Relaxed structures from a DFT study of Pd on Ga's site in Ga2O3 (R-3c)

They can include metastable forms and reference structures, such as a clean host or a free molecule. Learned potentials proposed many of the starting structures, and made any amorphous part.

A periodic cell (Ga31O48Pd, charge -1, atomic moments summing to 1.9 μB), relaxed in r2SCAN:
80
Lattice="-4.9855 -8.6352 0 -9.971 0 0 -4.9855 -2.8784 -8.9624" pbc="T T T"
Ga -14.954 -8.636 -8.668
Ga -9.969 -8.616 -8.677
Ga -12.443 -4.328 -8.678
Ga -7.491 -4.327 -8.677
O -8.873 -9.925 -7.904
O -14.125 -4.625 -7.905
O -6.906 -2.723 -7.902
O -14.014 -10.059 -7.837
O -11.699 -8.761 -7.844
O -16.657 -8.736 -7.838
O -14.191 -7.109 -7.837
O -9.203 -7.047 -7.847
O -11.47 -5.776 -7.848
O -6.501 -5.756 -7.845
O -9.232 -4.447 -7.847
O -11.705 -2.754 -7.845
Ga -12.462 -7.204 -7.016
Ga -7.47 -7.195 -7.016
Ga -9.972 -2.874 -7.016
Pd -4.984 -2.881 -7.026
Ga -17.456 -10.069 -6.442
Ga -12.464 -10.088 -6.442
Ga -14.945 -5.756 -6.443
Ga -9.968 -5.758 -6.436
O -15.711 -10.204 -5.6
O -13.22 -8.511 -5.598
O -8.235 -8.498 -5.596
O -15.932 -7.199 -5.598
O -10.949 -7.187 -5.598
O -13.208 -5.894 -5.596
O -8.24 -5.894 -5.599
O -10.719 -4.197 -5.6
O -8.466 -2.886 -5.593
O -10.805 -10.141 -5.495
O -5.755 -4.293 -5.495
O -13.348 -2.842 -5.495
Ga -14.955 -8.638 -4.783
Ga -9.97 -8.617 -4.762
Ga -12.446 -4.327 -4.763
Ga -7.491 -4.33 -4.762
Ga -12.467 -7.199 -4.19
Ga -7.472 -7.203 -4.19
Ga -9.968 -2.873 -4.191
Ga -4.982 -2.879 -4.23
O -6.492 -8.638 -3.363
O -14.2 -7.326 -3.362
O -9.215 -7.316 -3.368
O -11.698 -5.629 -3.368
O -8.994 -4.324 -3.369
O -3.997 -4.31 -3.354
O -6.714 -3.018 -3.353
O -9.212 -1.307 -3.362
O -4.239 -1.308 -3.352
O -11.497 -8.614 -3.328
O -6.732 -5.653 -3.329
O -11.677 -3.004 -3.327
Ga -9.969 -5.758 -2.535
Ga -4.974 -5.752 -2.543
Ga -7.476 -1.451 -2.542
Ga -2.499 -1.435 -2.544
Ga -9.984 -8.639 -1.954
Ga -12.456 -4.303 -1.955
Ga -7.466 -4.334 -1.954
Ga -14.954 -8.637 -1.934
O -8.256 -8.765 -1.163
O -13.428 -5.737 -1.162
O -8.222 -2.776 -1.163
O -13.216 -8.771 -1.119
O -10.73 -7.066 -1.127
O -5.736 -7.067 -1.119
O -8.458 -5.766 -1.126
O -10.72 -4.45 -1.127
O -5.734 -4.448 -1.121
O -3.251 -2.747 -1.119
O -10.954 -1.44 -1.119
O -5.965 -1.446 -1.12
Ga -12.465 -7.178 -0.308
Ga -7.489 -7.211 -0.308
Ga -9.952 -2.888 -0.31
Ga -4.983 -2.88 -0.297

A periodic cell (Ga31O48Pd, charge +1), relaxed in r2SCAN:
80
Lattice="-4.9855 -8.6352 0 -9.971 0 0 -4.9855 -2.8784 -8.9624" pbc="T T T"
Ga -14.954 -8.637 -8.681
Ga -9.984 -8.624 -8.681
Ga -12.444 -4.311 -8.682
Ga -7.478 -4.338 -8.68
O -13.972 -10.083 -7.855
O -16.697 -8.758 -7.857
O -14.192 -7.062 -7.856
O -8.987 -10.056 -7.838
O -11.71 -8.771 -7.846
O -9.217 -7.066 -7.847
O -11.48 -5.755 -7.849
O -6.485 -5.759 -7.846
O -14.182 -4.458 -7.837
O -9.209 -4.451 -7.847
O -6.734 -2.758 -7.838
O -11.709 -2.741 -7.845
Ga -12.451 -7.194 -7.023
Ga -7.484 -7.188 -7.023
Ga -9.97 -2.891 -7.023
Pd -4.98 -2.878 -6.867
Ga -12.507 -10.054 -6.444
Ga -17.405 -10.044 -6.445
Ga -14.946 -5.808 -6.443
Ga -9.969 -5.759 -6.433
O -15.698 -10.204 -5.608
O -10.756 -10.198 -5.582
O -13.227 -8.499 -5.606
O -8.23 -8.509 -5.608
O -15.937 -7.207 -5.606
O -10.948 -7.199 -5.606
O -13.218 -5.891 -5.608
O -8.231 -5.886 -5.606
O -10.728 -4.193 -5.607
O -5.729 -4.219 -5.582
O -13.422 -2.854 -5.58
O -8.456 -2.877 -5.607
Ga -14.955 -8.637 -4.765
Ga -9.945 -8.605 -4.766
Ga -12.446 -4.354 -4.765
Ga -7.514 -4.315 -4.764
Ga -12.461 -7.209 -4.188
Ga -7.467 -7.193 -4.188
Ga -9.978 -2.873 -4.189
Ga -4.984 -2.879 -4.083
O -11.471 -8.65 -3.381
O -6.495 -8.633 -3.36
O -14.194 -7.328 -3.359
O -9.202 -7.322 -3.361
O -11.709 -5.638 -3.36
O -6.715 -5.614 -3.379
O -8.997 -4.311 -3.361
O -4.001 -4.332 -3.363
O -11.719 -3.011 -3.379
O -6.732 -3.005 -3.362
O -9.218 -1.31 -3.36
O -4.217 -1.303 -3.362
Ga -9.969 -5.758 -2.545
Ga -4.987 -5.77 -2.535
Ga -7.485 -1.43 -2.535
Ga -2.478 -1.44 -2.535
Ga -14.955 -8.637 -1.942
Ga -9.96 -8.636 -1.943
Ga -12.465 -4.329 -1.942
Ga -7.483 -4.312 -1.943
O -13.216 -8.765 -1.122
O -8.224 -8.769 -1.116
O -10.718 -7.071 -1.131
O -5.743 -7.069 -1.122
O -13.448 -5.766 -1.114
O -8.46 -5.751 -1.13
O -10.729 -4.457 -1.131
O -5.742 -4.446 -1.133
O -3.249 -2.758 -1.131
O -8.236 -2.742 -1.117
O -10.95 -1.444 -1.122
O -5.959 -1.441 -1.132
Ga -12.448 -7.201 -0.322
Ga -7.481 -7.185 -0.322
Ga -9.978 -2.892 -0.322
Ga -4.984 -2.881 -0.3

A periodic cell (Ga31O48Pd, charge +3), relaxed in r2SCAN:
80
Lattice="-4.9855 -8.6352 0 -9.971 0 0 -4.9855 -2.8784 -8.9624" pbc="T T T"
Ga -12.271 -4.265 -8.764
Ga -14.939 -8.611 -8.685
Ga -10.004 -8.603 -8.68
Ga -7.471 -4.299 -8.673
O -11.604 -2.651 -7.971
O -13.988 -10.051 -7.859
O -16.7 -8.672 -7.927
O -9.198 -7.052 -7.862
O -11.457 -5.736 -7.856
O -9.191 -4.447 -7.852
O -9.014 -10.026 -7.819
O -11.728 -8.738 -7.84
O -14.208 -6.959 -7.842
O -6.385 -5.653 -7.8
O -6.802 -2.693 -7.784
O -13.682 -4.151 -7.301
Ga -12.457 -7.164 -7.024
Ga -7.477 -7.134 -7.032
Ga -9.951 -2.891 -7.028
Pd -5.091 -2.767 -6.824
Ga -17.337 -9.95 -6.616
Ga -12.589 -10.017 -6.432
Ga -9.973 -5.772 -6.441
Ga -14.979 -5.837 -6.314
O -13.266 -3.31 -6.154
O -15.75 -10.218 -5.629
O -8.235 -8.558 -5.638
O -13.284 -8.492 -5.597
O -15.979 -7.237 -5.589
O -10.962 -7.205 -5.608
O -13.239 -5.947 -5.556
O -8.237 -5.906 -5.613
O -10.74 -4.214 -5.614
O -8.496 -2.877 -5.595
O -10.852 -10.183 -5.526
O -5.751 -4.165 -5.531
Ga -9.943 -8.605 -4.789
Ga -14.995 -8.667 -4.739
Ga -12.391 -4.476 -4.69
Ga -7.576 -4.334 -4.749
Ga -12.488 -7.265 -4.18
Ga -7.474 -7.212 -4.176
Ga -10.002 -2.89 -4.201
Ga -5.137 -2.917 -3.926
O -4.205 -1.375 -3.451
O -11.477 -8.679 -3.38
O -9.205 -7.36 -3.375
O -6.738 -5.614 -3.38
O -4.019 -4.327 -3.404
O -11.755 -3.033 -3.417
O -6.515 -8.653 -3.341
O -14.22 -7.346 -3.335
O -11.734 -5.691 -3.33
O -9.035 -4.321 -3.343
O -6.854 -3.011 -3.313
O -9.268 -1.326 -3.348
Ga -9.973 -5.788 -2.56
Ga -5.021 -5.784 -2.531
Ga -2.493 -1.459 -2.545
Ga -7.545 -1.405 -2.541
Ga -9.949 -8.631 -1.959
Ga -14.979 -8.622 -1.929
Ga -12.486 -4.338 -1.942
Ga -7.506 -4.293 -1.905
O -10.694 -7.06 -1.171
O -10.755 -4.478 -1.153
O -5.742 -4.427 -1.151
O -5.913 -1.471 -1.193
O -13.221 -8.766 -1.101
O -8.215 -8.772 -1.127
O -5.762 -7.063 -1.099
O -13.478 -5.758 -1.131
O -8.477 -5.724 -1.118
O -3.212 -2.754 -1.132
O -8.259 -2.692 -1.028
O -10.914 -1.427 -1.048
Ga -12.425 -7.164 -0.421
Ga -10.025 -2.966 -0.388
Ga -7.502 -7.157 -0.323
Ga -4.94 -2.893 -0.299

A periodic cell (Ga31O48Pd, charge -3), relaxed in r2SCAN:
80
Lattice="-4.9855 -8.6352 0 -9.971 0 0 -4.9855 -2.8784 -8.9624" pbc="T T T"
Ga -14.895 -8.609 -8.662
Ga -7.52 -4.412 -8.697
Ga -10.01 -8.746 -8.61
Ga -12.46 -4.319 -8.63
Pd -10.079 -11.104 -7.905
O -14.14 -4.617 -7.882
O -7.096 -2.828 -7.857
O -14.032 -10.058 -7.834
O -18.533 -9.819 -7.838
O -16.521 -8.696 -7.809
O -11.813 -8.724 -7.839
O -14.19 -7.087 -7.831
O -9.222 -7.112 -7.832
O -11.481 -5.79 -7.828
O -6.515 -5.786 -7.844
O -9.251 -4.509 -7.842
O -11.626 -2.798 -7.829
Ga -12.505 -7.184 -6.983
Ga -7.452 -7.246 -7.014
Ga -9.919 -2.898 -7.01
Ga -17.429 -10.151 -6.372
Ga -12.389 -10.105 -6.431
Ga -9.968 -5.785 -6.436
Ga -14.956 -5.643 -6.443
O -15.69 -10.216 -5.561
O -13.217 -8.531 -5.565
O -8.196 -8.507 -5.571
O -15.905 -7.163 -5.573
O -10.948 -7.197 -5.579
O -13.213 -5.902 -5.577
O -8.242 -5.905 -5.61
O -10.703 -4.219 -5.581
O -8.472 -2.879 -5.57
O -10.79 -10.117 -5.464
O -5.79 -4.249 -5.52
O -13.331 -2.891 -5.483
Ga -9.947 -8.626 -4.758
Ga -12.437 -4.339 -4.753
Ga -7.483 -4.337 -4.774
Ga -14.95 -8.624 -4.743
Ga -4.981 -2.889 -4.404
Ga -12.466 -7.218 -4.174
Ga -7.453 -7.208 -4.193
Ga -9.955 -2.87 -4.17
O -6.491 -8.661 -3.376
O -9.202 -7.321 -3.373
O -11.692 -5.648 -3.356
O -6.753 -5.629 -3.36
O -8.998 -4.334 -3.365
O -4.004 -4.319 -3.362
O -6.705 -3.021 -3.356
O -4.231 -1.331 -3.367
O -11.487 -8.614 -3.299
O -14.188 -7.337 -3.344
O -11.667 -3.033 -3.31
O -9.212 -1.311 -3.318
Ga -4.985 -5.748 -2.562
Ga -2.499 -1.453 -2.572
Ga -9.959 -5.769 -2.528
Ga -7.462 -1.472 -2.534
Ga -9.981 -8.683 -1.966
Ga -7.458 -4.335 -1.963
Ga -12.47 -4.336 -1.948
Ga -14.951 -8.632 -1.805
O -5.879 -7.023 -1.304
O -8.263 -8.8 -1.184
O -13.436 -5.78 -1.164
O -8.22 -2.786 -1.157
O -13.147 -8.772 -1.119
O -10.686 -7.082 -1.14
O -8.463 -5.768 -1.133
O -10.715 -4.45 -1.136
O -5.747 -4.484 -1.103
O -3.276 -2.788 -1.113
O -10.983 -1.5 -1.14
O -5.957 -1.48 -1.108
Ga -12.369 -7.162 -0.297
Ga -7.526 -7.248 -0.285
Ga -9.934 -2.894 -0.27
Ga -5.014 -2.939 -0.278

A periodic cell (Ga31O48Pd, charge -2, atomic moments summing to 1 μB), relaxed in r2SCAN:
80
Lattice="-4.9855 -8.6352 0 -9.971 0 0 -4.9855 -2.8784 -8.9624" pbc="T T T"
Ga -14.935 -8.623 -8.667
Ga -9.954 -8.619 -8.67
Ga -12.438 -4.316 -8.681
Ga -7.496 -4.336 -8.682
O -8.777 -9.818 -7.908
O -11.696 -8.755 -7.853
O -11.465 -5.776 -7.853
O -14.103 -4.659 -7.928
O -9.242 -4.447 -7.85
O -7.008 -2.729 -7.92
O -14.027 -10.045 -7.83
O -16.604 -8.713 -7.828
O -14.182 -7.105 -7.833
O -9.191 -7.032 -7.849
O -6.499 -5.754 -7.844
O -11.69 -2.754 -7.849
Pd -5.006 -2.899 -7.176
Ga -12.463 -7.202 -7.019
Ga -7.455 -7.204 -7.013
Ga -9.967 -2.868 -7.017
Ga -12.446 -10.105 -6.455
Ga -17.476 -10.088 -6.447
Ga -9.962 -5.76 -6.441
Ga -14.949 -5.701 -6.437
O -15.711 -10.205 -5.596
O -13.212 -8.52 -5.602
O -8.219 -8.495 -5.584
O -15.923 -7.193 -5.594
O -10.942 -7.191 -5.606
O -13.197 -5.896 -5.598
O -8.241 -5.897 -5.593
O -10.707 -4.201 -5.598
O -8.465 -2.888 -5.585
O -10.794 -10.147 -5.525
O -13.313 -2.847 -5.466
O -5.754 -4.385 -5.348
Ga -14.95 -8.634 -4.791
Ga -9.968 -8.635 -4.782
Ga -12.437 -4.326 -4.763
Ga -7.496 -4.338 -4.745
Ga -4.981 -2.898 -4.312
Ga -12.463 -7.199 -4.201
Ga -7.465 -7.207 -4.19
Ga -9.963 -2.867 -4.193
O -6.483 -8.642 -3.361
O -14.194 -7.325 -3.367
O -9.217 -7.319 -3.377
O -11.685 -5.633 -3.378
O -8.993 -4.325 -3.368
O -9.207 -1.302 -3.362
O -4.246 -1.319 -3.368
O -11.497 -8.616 -3.339
O -6.752 -5.686 -3.27
O -3.976 -4.299 -3.341
O -11.655 -3.002 -3.314
O -6.706 -3.013 -3.347
Ga -4.966 -5.743 -2.554
Ga -2.505 -1.435 -2.558
Ga -9.962 -5.762 -2.536
Ga -7.469 -1.455 -2.547
Ga -9.986 -8.642 -1.972
Ga -12.449 -4.295 -1.962
Ga -7.454 -4.335 -1.951
Ga -14.946 -8.635 -1.922
O -8.261 -8.764 -1.194
O -13.415 -5.728 -1.189
O -8.216 -2.779 -1.178
O -13.199 -8.761 -1.126
O -10.722 -7.065 -1.139
O -5.724 -7.067 -1.11
O -8.457 -5.763 -1.12
O -10.712 -4.445 -1.134
O -5.724 -4.447 -1.116
O -3.248 -2.741 -1.12
O -10.952 -1.442 -1.123
O -5.96 -1.444 -1.122
Ga -12.448 -7.154 -0.306
Ga -7.489 -7.218 -0.313
Ga -9.942 -2.888 -0.309
Ga -4.981 -2.878 -0.299

A periodic cell (Ga31O48Pd, atomic moments summing to 1 μB), relaxed in r2SCAN:
80
Lattice="-4.9855 -8.6352 0 -9.971 0 0 -4.9855 -2.8784 -8.9624" pbc="T T T"
Ga -14.966 -8.624 -8.675
Ga -9.982 -8.631 -8.675
Ga -12.442 -4.317 -8.683
Ga -7.501 -4.325 -8.679
O -8.944 -10.027 -7.866
O -11.712 -8.759 -7.851
O -14.193 -7.063 -7.85
O -14.164 -4.495 -7.866
O -6.893 -2.725 -7.894
O -14.023 -10.054 -7.846
O -16.692 -8.755 -7.844
O -9.216 -7.065 -7.846
O -11.482 -5.762 -7.848
O -6.496 -5.752 -7.845
O -9.235 -4.453 -7.847
O -11.711 -2.75 -7.838
Ga -12.456 -7.197 -7.02
Ga -7.479 -7.192 -7.022
Ga -9.973 -2.881 -7.017
Pd -4.975 -2.884 -6.933
Ga -12.495 -10.073 -6.466
Ga -17.429 -10.073 -6.422
Ga -14.941 -5.791 -6.442
Ga -9.966 -5.758 -6.433
O -15.697 -10.206 -5.596
O -10.751 -10.188 -5.6
O -13.22 -8.507 -5.607
O -8.229 -8.503 -5.606
O -15.931 -7.205 -5.604
O -10.946 -7.197 -5.605
O -13.208 -5.888 -5.6
O -8.227 -5.886 -5.608
O -10.711 -4.198 -5.594
O -5.727 -4.235 -5.574
O -8.458 -2.877 -5.598
O -13.329 -2.837 -5.454
Ga -14.95 -8.639 -4.773
Ga -9.954 -8.62 -4.777
Ga -7.492 -4.315 -4.772
Ga -12.427 -4.34 -4.745
Ga -12.46 -7.205 -4.192
Ga -7.47 -7.196 -4.191
Ga -9.968 -2.874 -4.182
Ga -4.951 -2.887 -4.155
O -11.48 -8.647 -3.378
O -6.493 -8.635 -3.365
O -14.193 -7.329 -3.362
O -9.21 -7.316 -3.374
O -11.701 -5.64 -3.358
O -6.715 -5.627 -3.369
O -8.985 -4.317 -3.362
O -6.707 -3.01 -3.371
O -9.21 -1.308 -3.357
O -4.233 -1.301 -3.361
O -3.996 -4.333 -3.343
O -11.676 -3.013 -3.316
Ga -9.964 -5.758 -2.539
Ga -4.981 -5.768 -2.532
Ga -7.476 -1.446 -2.541
Ga -2.49 -1.437 -2.539
Ga -9.98 -8.635 -1.958
Ga -7.475 -4.323 -1.951
Ga -14.955 -8.637 -1.939
Ga -12.461 -4.32 -1.936
O -8.254 -8.769 -1.159
O -13.213 -8.768 -1.126
O -10.731 -7.07 -1.134
O -5.745 -7.068 -1.125
O -13.441 -5.758 -1.123
O -8.461 -5.758 -1.13
O -10.724 -4.454 -1.12
O -5.743 -4.449 -1.127
O -8.234 -2.756 -1.134
O -3.255 -2.754 -1.121
O -10.956 -1.433 -1.115
O -5.966 -1.444 -1.131
Ga -12.457 -7.196 -0.306
Ga -7.499 -7.208 -0.318
Ga -9.975 -2.877 -0.315
Ga -4.989 -2.883 -0.299

A periodic cell (Ga31O48Pd, charge +2, atomic moments summing to 0.9 μB), relaxed in r2SCAN:
80
Lattice="-4.9855 -8.6352 0 -9.971 0 0 -4.9855 -2.8784 -8.9624" pbc="T T T"
Ga -14.959 -8.631 -8.678
Ga -10.002 -8.605 -8.69
Ga -7.488 -4.356 -8.694
Ga -12.433 -4.308 -8.682
O -13.967 -10.08 -7.853
O -16.709 -8.764 -7.858
O -14.197 -7.051 -7.857
O -9.03 -10.072 -7.84
O -11.72 -8.774 -7.84
O -9.224 -7.066 -7.848
O -6.483 -5.758 -7.841
O -11.48 -5.75 -7.848
O -14.184 -4.429 -7.834
O -9.208 -4.449 -7.849
O -6.712 -2.779 -7.839
O -11.715 -2.73 -7.844
Ga -12.456 -7.183 -7.022
Ga -7.493 -7.189 -7.026
Ga -9.968 -2.891 -7.028
Pd -4.988 -2.876 -6.872
Ga -17.386 -10.046 -6.438
Ga -12.52 -10.029 -6.431
Ga -14.959 -5.821 -6.437
Ga -9.972 -5.759 -6.43
O -15.686 -10.206 -5.604
O -10.763 -10.206 -5.579
O -13.235 -8.482 -5.601
O -8.241 -8.522 -5.623
O -15.951 -7.216 -5.606
O -10.955 -7.197 -5.603
O -13.227 -5.878 -5.616
O -8.232 -5.888 -5.606
O -10.729 -4.186 -5.608
O -5.723 -4.213 -5.585
O -8.442 -2.88 -5.626
O -13.432 -2.849 -5.588
Ga -14.959 -8.633 -4.759
Ga -9.951 -8.601 -4.762
Ga -12.447 -4.352 -4.762
Ga -7.516 -4.319 -4.759
Ga -12.465 -7.205 -4.184
Ga -7.471 -7.188 -4.185
Ga -9.984 -2.873 -4.186
Ga -4.987 -2.875 -4.056
O -11.477 -8.648 -3.377
O -6.5 -8.632 -3.359
O -14.2 -7.325 -3.354
O -9.205 -7.322 -3.363
O -11.716 -5.636 -3.359
O -6.717 -5.612 -3.379
O -8.999 -4.304 -3.363
O -4.002 -4.333 -3.365
O -11.724 -3.01 -3.381
O -6.737 -3.002 -3.36
O -9.216 -1.31 -3.36
O -4.219 -1.296 -3.36
Ga -9.972 -5.753 -2.55
Ga -4.993 -5.767 -2.537
Ga -7.488 -1.429 -2.533
Ga -2.478 -1.44 -2.539
Ga -14.964 -8.633 -1.943
Ga -9.958 -8.633 -1.944
Ga -12.471 -4.33 -1.942
Ga -7.489 -4.302 -1.943
O -13.227 -8.753 -1.111
O -8.22 -8.765 -1.107
O -10.71 -7.069 -1.133
O -5.756 -7.072 -1.107
O -13.458 -5.769 -1.105
O -8.47 -5.736 -1.131
O -10.739 -4.461 -1.131
O -5.748 -4.442 -1.137
O -3.253 -2.757 -1.136
O -8.241 -2.729 -1.107
O -10.946 -1.444 -1.118
O -5.961 -1.434 -1.129
Ga -12.43 -7.19 -0.333
Ga -7.504 -7.165 -0.331
Ga -9.985 -2.902 -0.331
Ga -4.987 -2.878 -0.299

A periodic cell (Ga75O114Pd, charge -1, atomic moments summing to 1.9 μB), relaxed in r2SCAN:
190
Lattice="7.4783 10.0743 4.4812 12.4638 -1.4392 -4.4812 -4.9855 11.5135 -4.4812" pbc="T T T"
O 8.303 8.33 -7.896
O 5.556 10.233 -7.896
O 8.577 11.66 -7.896
Pd 7.478 10.074 -7.023
Ga 7.484 7.199 -6.435
Ga 4.985 11.506 -6.435
Ga 9.965 11.517 -6.435
O 9.217 4.439 -5.597
O 6.494 5.747 -5.603
O 11.487 5.756 -5.605
O 4.216 7.056 -5.595
O 9.228 7.057 -5.595
O 1.734 8.761 -5.605
O 11.723 8.757 -5.595
O 3.992 10.067 -5.594
O 1.729 11.385 -5.597
O 11.718 11.385 -5.603
O 4.223 13.09 -5.603
O 9.216 13.097 -5.595
O 6.496 14.408 -5.595
O 11.489 14.398 -5.596
O 9.214 15.705 -5.605
O 6.71 8.67 -5.489
O 9.078 10.11 -5.489
O 6.647 11.441 -5.489
Ga 7.478 4.318 -4.781
Ga 12.463 4.324 -4.778
Ga 0.006 8.632 -4.778
Ga 4.971 8.624 -4.756
Ga 9.988 8.627 -4.756
Ga 2.494 12.952 -4.781
Ga 7.476 12.971 -4.756
Ga 12.463 12.952 -4.781
Ga 9.966 17.266 -4.778
Ga 12.46 1.461 -4.192
Ga 4.986 5.754 -4.189
Ga 9.969 5.756 -4.19
Ga -2.472 10.067 -4.192
Ga 2.494 10.076 -4.189
Ga 7.479 10.074 -4.211
Ga 12.466 10.076 -4.189
Ga 4.983 14.392 -4.189
Ga 9.972 14.39 -4.19
Ga 12.447 18.696 -4.192
O 10.73 1.322 -3.357
O 8.231 3.016 -3.364
O 13.223 3.038 -3.366
O 5.965 4.315 -3.363
O 10.948 4.321 -3.362
O 3.248 5.628 -3.362
O 8.232 5.632 -3.363
O 13.219 5.638 -3.363
O 0.766 7.321 -3.363
O 10.729 7.319 -3.353
O -1.488 8.617 -3.366
O 3.467 8.636 -3.353
O 13.444 8.633 -3.362
O 0.762 9.946 -3.361
O -1.728 11.635 -3.356
O 3.254 11.644 -3.363
O 13.222 11.644 -3.363
O 10.949 12.948 -3.363
O 0.99 12.952 -3.364
O 3.248 14.264 -3.363
O 8.239 14.268 -3.353
O 13.215 14.255 -3.364
O 5.743 15.961 -3.362
O 10.726 15.956 -3.361
O 8.451 17.264 -3.364
O 13.433 17.266 -3.357
O 10.7 18.568 -3.366
O 8.405 0.035 -3.349
O 5.721 7.303 -3.322
O 8.468 8.639 -3.335
O 5.741 9.935 -3.335
O 10.758 9.938 -3.322
O 8.226 11.649 -3.335
O 5.957 12.982 -3.322
O -1.679 14.292 -3.349
O 15.709 15.896 -3.348
Ga 4.982 2.885 -2.533
Ga 9.969 2.878 -2.535
Ga 14.961 2.877 -2.539
Ga -2.496 7.193 -2.539
Ga 2.496 7.196 -2.531
Ga 7.476 7.204 -2.538
Ga 12.462 7.198 -2.531
Ga 0.001 11.515 -2.535
Ga 4.994 11.512 -2.538
Ga 9.966 11.507 -2.538
Ga 14.953 11.507 -2.533
Ga 2.5 15.831 -2.533
Ga 7.478 15.828 -2.531
Ga 12.465 15.829 -2.535
Ga 9.97 20.153 -2.539
Ga 2.499 4.328 -1.955
Ga 7.48 4.324 -1.952
Ga 12.463 4.322 -1.951
Ga 0.004 8.633 -1.951
Ga 14.945 8.635 -1.955
Ga 2.497 12.948 -1.952
Ga 12.458 12.951 -1.952
Ga 4.992 17.26 -1.955
Ga 9.968 17.267 -1.951
Ga 4.983 0.002 -1.944
Ga 4.988 8.636 -1.936
Ga 9.969 8.636 -1.936
Ga 7.478 12.95 -1.936
Ga 17.449 12.949 -1.944
Ga 0.003 17.271 -1.944
O 1.522 2.902 -1.159
O 16.668 8.501 -1.159
O 4.245 18.818 -1.159
O 4.234 1.575 -1.12
O 6.501 2.883 -1.124
O -0.755 4.196 -1.124
O 4.236 4.198 -1.127
O 9.213 4.192 -1.122
O 1.738 5.892 -1.122
O 6.724 5.885 -1.117
O 11.706 5.885 -1.122
O 16.685 5.882 -1.124
O 4.003 7.198 -1.113
O 8.991 7.194 -1.115
O 13.97 7.194 -1.122
O 1.737 8.506 -1.122
O 6.723 8.505 -1.108
O 11.707 8.502 -1.114
O 4.228 10.204 -1.115
O 9.215 10.204 -1.108
O 14.188 10.204 -1.127
O 1.517 11.513 -1.121
O 6.497 11.513 -1.108
O 11.483 11.515 -1.117
O 16.461 11.514 -1.12
O 4.228 12.821 -1.117
O 9.216 12.824 -1.115
O 14.195 12.823 -1.124
O 1.739 14.516 -1.124
O 6.725 14.522 -1.113
O 11.705 14.517 -1.122
O 4.011 15.82 -1.127
O 8.992 15.83 -1.122
O 1.741 17.133 -1.12
O 6.727 17.136 -1.122
O 6.505 20.144 -1.124
Ga 2.495 1.462 -0.298
Ga 4.988 5.761 -0.293
Ga 9.972 5.757 -0.296
Ga 2.493 10.072 -0.296
Ga 7.478 10.074 -0.283
Ga 12.459 10.074 -0.293
Ga 17.428 10.064 -0.298
Ga 4.989 14.387 -0.293
Ga 9.97 14.392 -0.296
Ga 2.512 18.696 -0.298
Ga 5.005 2.888 0.295
Ga 2.491 7.196 0.295
Ga 7.479 7.195 0.297
Ga 12.465 7.194 0.295
Ga 4.984 11.513 0.297
Ga 9.972 11.515 0.297
Ga 14.939 11.526 0.295
Ga 2.491 15.809 0.295
Ga 7.479 15.832 0.295
O 5.755 4.458 1.12
O 3.476 5.76 1.12
O 8.46 5.752 1.113
O 5.742 7.07 1.123
O 10.732 7.066 1.111
O 3.246 8.761 1.111
O 8.231 8.762 1.124
O 13.215 8.765 1.12
O 5.965 10.078 1.124
O 10.949 10.072 1.123
O 3.245 11.386 1.113
O 8.238 11.383 1.124
O 13.204 11.391 1.12
O 5.745 13.081 1.123
O 10.731 13.086 1.113
O 3.476 14.374 1.12
O 8.457 14.396 1.111
O 5.744 15.697 1.12
Ga 4.984 8.641 1.947
Ga 9.967 8.63 1.947
Ga 7.485 12.952 1.947
Ga 7.478 10.074 2.557
O 6.494 8.63 3.363
O 9.221 9.943 3.363
O 6.72 11.649 3.363
